Relaxed structures: HfZr3O8

In HfZr3O8, every Zr atom was replaced by Ti, Nb or Sn. Each began in the structure of HfZr3O8, and the atoms and the lattice relaxed within its symmetry.

HfTi3O8 (R-3m), unstable to distortion according to a learned potential, relaxed in PBEsol:
{"group": "R-3m", "cell": {"a": 3.457, "c": 33.07}, "sites": [["Hf", "3a", 0, 0, 0], ["O", "6c", 0, 0, 0.067], ["O", "6c", 0, 0, 0.1862], ["O", "6c", 0, 0, 0.3098], ["O", "6c", 0, 0, 0.4394], ["Ti", "3b", 0, 0, 0.5], ["Ti", "6c", 0, 0, 0.2466]]}

HfSn3O8 (R-3m), unstable to distortion according to a learned potential, relaxed in PBEsol:
{"group": "R-3m", "cell": {"a": 3.539, "c": 36.177}, "sites": [["Hf", "3a", 0, 0, 0], ["O", "6c", 0, 0, 0.0617], ["O", "6c", 0, 0, 0.1878], ["O", "6c", 0, 0, 0.3124], ["O", "6c", 0, 0, 0.4374], ["Sn", "3b", 0, 0, 0.5], ["Sn", "6c", 0, 0, 0.2502]]}

HfTi3O8 (R-3m), held on the lattice of HfZr3O8, relaxed in PBEsol:
{"group": "R-3m", "cell": {"a": 3.577, "c": 35.052}, "sites": [["Hf", "3a", 0, 0, 0], ["O", "6c", 0, 0, 0.0679], ["O", "6c", 0, 0, 0.1866], ["O", "6c", 0, 0, 0.3103], ["O", "6c", 0, 0, 0.4411], ["Ti", "3b", 0, 0, 0.5], ["Ti", "6c", 0, 0, 0.2452]]}
